Relaxed structures: Ag2Al2SSe3

In Ag2Al2SSe3, every Ag atom was replaced by Li, Na or Au. Each began in the structure of Ag2Al2SSe3, and the atoms and the lattice relaxed within its symmetry.

Li2Al2SSe3 (C2), relaxed in r2SCAN (our DFT code):
{"group": "C2", "cell": {"a": 12.018, "b": 5.826, "c": 5.768, "beta": 117.95}, "sites": [["Al", "4c", 0.1228, 0.4825, 0.3788], ["Li", "4c", 0.1187, 0.9992, 0.858], ["S", "2b", 0, 0.2705, 0.5], ["Se", "2a", 0, 0.7124, 0], ["Se", "4c", 0.2499, 0.2354, 0.2695]]}

Li2Al2SSe3 (C2), relaxed in PBEsol (our DFT code):
{"group": "C2", "cell": {"a": 11.95, "b": 5.809, "c": 5.742, "beta": 117.97}, "sites": [["Al", "4c", 0.1231, 0.4824, 0.3788], ["Li", "4c", 0.1179, 0.9996, 0.8561], ["S", "2b", 0, 0.2678, 0.5], ["Se", "2a", 0, 0.7155, 0], ["Se", "4c", 0.2498, 0.235, 0.2654]]}

Li2Al2SSe3 (C2), relaxed in LDA (GPAW):
{"group": "C2", "cell": {"a": 11.872, "b": 5.74, "c": 5.672, "beta": 117.84}, "sites": [["Al", "4c", 0.1232, 0.4825, 0.3789], ["Li", "4c", 0.1179, 0.9991, 0.8564], ["S", "2b", 0, 0.2659, 0.5], ["Se", "2a", 0, 0.7179, 0], ["Se", "4c", 0.2498, 0.2351, 0.263]]}

Na2Al2SSe3 (C2), relaxed in LDA (GPAW):
{"group": "C2", "cell": {"a": 11.011, "b": 6.518, "c": 6.442, "beta": 124.33}, "sites": [["Al", "4c", 0.122, 0.4838, 0.3775], ["Na", "4c", 0.1129, 0.0002, 0.8552], ["S", "2b", 0, 0.3018, 0.5], ["Se", "2a", 0, 0.6783, 0], ["Se", "4c", 0.2499, 0.2345, 0.303]]}

Au2Al2SSe3 (C2), relaxed in r2SCAN (our DFT code):
{"group": "C2", "cell": {"a": 11.943, "b": 6.036, "c": 6.052, "beta": 119.89}, "sites": [["Al", "4c", 0.1249, 0.5079, 0.8951], ["Au", "4c", 0.1336, 0.9972, 0.565], ["S", "2b", 0, 0.6835, 0.5], ["Se", "2a", 0, 0.2763, 0], ["Se", "4c", 0.2261, 0.8064, 0.1997]]}

Au2Al2SSe3 (C2), relaxed in PBEsol (our DFT code):
{"group": "C2", "cell": {"a": 11.685, "b": 5.97, "c": 5.891, "beta": 119.29}, "sites": [["Al", "4c", 0.1293, 0.4967, 0.3518], ["Au", "4c", 0.1324, 0.9995, 0.7156], ["S", "2b", 0, 0.3139, 0.5], ["Se", "2a", 0, 0.74, 0], ["Se", "4c", 0.2242, 0.1854, 0.2381]]}

Au2Al2SSe3 (C2), relaxed in LDA (GPAW) (doubtful: it relaxed to a cell whose proportions differ from the given one's by over 8%):
{"group": "C2", "cell": {"a": 12.052, "b": 5.788, "c": 5.691, "beta": 117.56}, "sites": [["Al", "4c", 0.1272, 0.4989, 0.3664], ["Au", "4c", 0.1109, 0.9787, 0.759], ["S", "2b", 0, 0.309, 0.5], ["Se", "2a", 0, 0.7419, 0], ["Se", "4c", 0.2305, 0.2055, 0.2459]]}

Na2Al2SSe3 (C2), held on the lattice of Ag2Al2SSe3, relaxed in r2SCAN (our DFT code):
{"group": "C2", "cell": {"a": 12.227, "b": 5.988, "c": 5.88, "beta": 118.38}, "sites": [["Al", "4c", 0.1233, 0.4847, 0.3778], ["Na", "4c", 0.1164, 0.9967, 0.8481], ["S", "2b", 0, 0.3042, 0.5], ["Se", "2a", 0, 0.6898, 0], ["Se", "4c", 0.2458, 0.2302, 0.2918]]}

Na2Al2SSe3 (C2), held on the lattice of Ag2Al2SSe3, relaxed in PBEsol (our DFT code):
{"group": "C2", "cell": {"a": 12.268, "b": 5.884, "c": 5.785, "beta": 117.96}, "sites": [["Al", "4c", 0.1225, 0.4926, 0.3689], ["Na", "4c", 0.1223, 0.9909, 0.8172], ["S", "2b", 0, 0.3179, 0.5], ["Se", "2a", 0, 0.7161, 0], ["Se", "4c", 0.2316, 0.2081, 0.2788]]}

Na2Al2SSe3 (C2), held on the lattice of Ag2Al2SSe3, relaxed in LDA (GPAW):
{"group": "C2", "cell": {"a": 12.197, "b": 5.807, "c": 5.713, "beta": 117.78}, "sites": [["Al", "4c", 0.1226, 0.4936, 0.3676], ["Na", "4c", 0.1227, 0.9897, 0.8134], ["S", "2b", 0, 0.3176, 0.5], ["Se", "2a", 0, 0.7217, 0], ["Se", "4c", 0.2304, 0.2056, 0.2752]]}
